Relaxed structures: Au5Ag2

Biaxial strain was applied to Au5Ag2 in the (0001) plane. Positive strain is tensile. Indices refer to the conventional cell of the ordered crystal (R-3m). On the cubic axes of the simpler crystal in which Ag and Au aren't told apart, (0001) is of the type {111}. The atoms and the rest of the lattice relaxed, so that the only stress is the imposed one.

Au5Ag2 (R-3m), -1.5% biaxial strain in the (0001) plane, relaxed in PBE (VASP):
{"group": "R-3m", "cell": {"a": 2.874, "c": 51.712}, "sites": [["Ag", "6c", 0, 0, 0.286], ["Au", "3a", 0, 0, 0], ["Au", "6c", 0, 0, 0.1426], ["Au", "6c", 0, 0, 0.4277]]}

Au5Ag2 (R-3m), -0.75% biaxial strain in the (0001) plane, relaxed in PBE (VASP):
{"group": "R-3m", "cell": {"a": 2.896, "c": 51.309}, "sites": [["Ag", "6c", 0, 0, 0.2859], ["Au", "3a", 0, 0, 0], ["Au", "6c", 0, 0, 0.1427], ["Au", "6c", 0, 0, 0.4278]]}

Au5Ag2 (R-3m), +0.75% biaxial strain in the (0001) plane, relaxed in PBE (VASP):
{"group": "R-3m", "cell": {"a": 2.94, "c": 50.502}, "sites": [["Ag", "6c", 0, 0, 0.2858], ["Au", "3a", 0, 0, 0], ["Au", "6c", 0, 0, 0.1428], ["Au", "6c", 0, 0, 0.428]]}

Au5Ag2 (R-3m), +1.5% biaxial strain in the (0001) plane, relaxed in PBE (VASP):
{"group": "R-3m", "cell": {"a": 2.962, "c": 50.078}, "sites": [["Ag", "6c", 0, 0, 0.2857], ["Au", "3a", 0, 0, 0], ["Au", "6c", 0, 0, 0.1428], ["Au", "6c", 0, 0, 0.4281]]}

Au5Ag2 (R-3m), +1.5% biaxial strain in the (0001) plane, other dimensions held, relaxed in PBE (VASP):
{"group": "R-3m", "cell": {"a": 2.962, "c": 50.903}, "sites": [["Ag", "6c", 0, 0, 0.2857], ["Au", "3a", 0, 0, 0], ["Au", "6c", 0, 0, 0.1428], ["Au", "6c", 0, 0, 0.4281]]}
